Relaxed structures: Pt7Cu

One point defect at a time was put into Pt7Cu: Pt vacancy (next to 2 Cu and 10 Pt); N interstitial. The perfect cell has 32 atoms. Its lattice was held, and the atoms relaxed.

Pt7Cu (Fm-3m), relaxed in PBE (VASP):
{"group": "Fm-3m", "cell": {"a": 7.863}, "sites": [["Cu", "4b", 0, 0, 0.5], ["Pt", "4a", 0, 0, 0], ["Pt", "24d", 0, 0.25, 0.25]]}

A neutral Pt vacancy (next to 2 Cu and 10 Pt) in Pt7Cu (Fm-3m), 32-atom cell, relaxed in PBE (VASP):
{"group": "Cmmm", "cell": {"a": 11.121, "b": 11.121, "c": 7.863}, "sites": [["Cu", "4h", 0.2493, 0.5, 0.5], ["Cu", "4i", 0, 0.2533, 0], ["Pt", "2a", 0, 0, 0], ["Pt", "2c", 0, 0.5, 0.5], ["Pt", "2d", 0, 0, 0.5], ["Pt", "4e", 0.25, 0.25, 0], ["Pt", "4f", 0.25, 0.25, 0.5], ["Pt", "4g", 0.2419, 0.5, 0], ["Pt", "4j", 0, 0.2511, 0.5], ["Pt", "16r", 0.1219, 0.3769, 0.2459], ["Pt", "16r", 0.1264, 0.125, 0.2486]]}

A neutral N interstitial in Pt7Cu (Fm-3m), 32-atom cell, relaxed in PBE (VASP):
{"group": "R3m", "cell": {"a": 11.121, "c": 13.62}, "sites": [["Cu", "3a", 0, 0, 0.9865], ["Cu", "9b", 0.1681, 0.3362, 0.3389], ["N", "3a", 0, 0, 0.1239], ["Pt", "3a", 0, 0, 0.5043], ["Pt", "9b", 0.0011, 0.5006, 0.5042], ["Pt", "9b", 0.0834, 0.1667, 0.671], ["Pt", "9b", 0.0933, 0.1865, 0.1752], ["Pt", "9b", 0.1665, 0.0833, 0.338], ["Pt", "9b", 0.1684, 0.0842, 0.8352], ["Pt", "18c", 0.0003, 0.252, 0.0038], ["Pt", "18c", 0.0033, 0.2491, 0.5042]]}
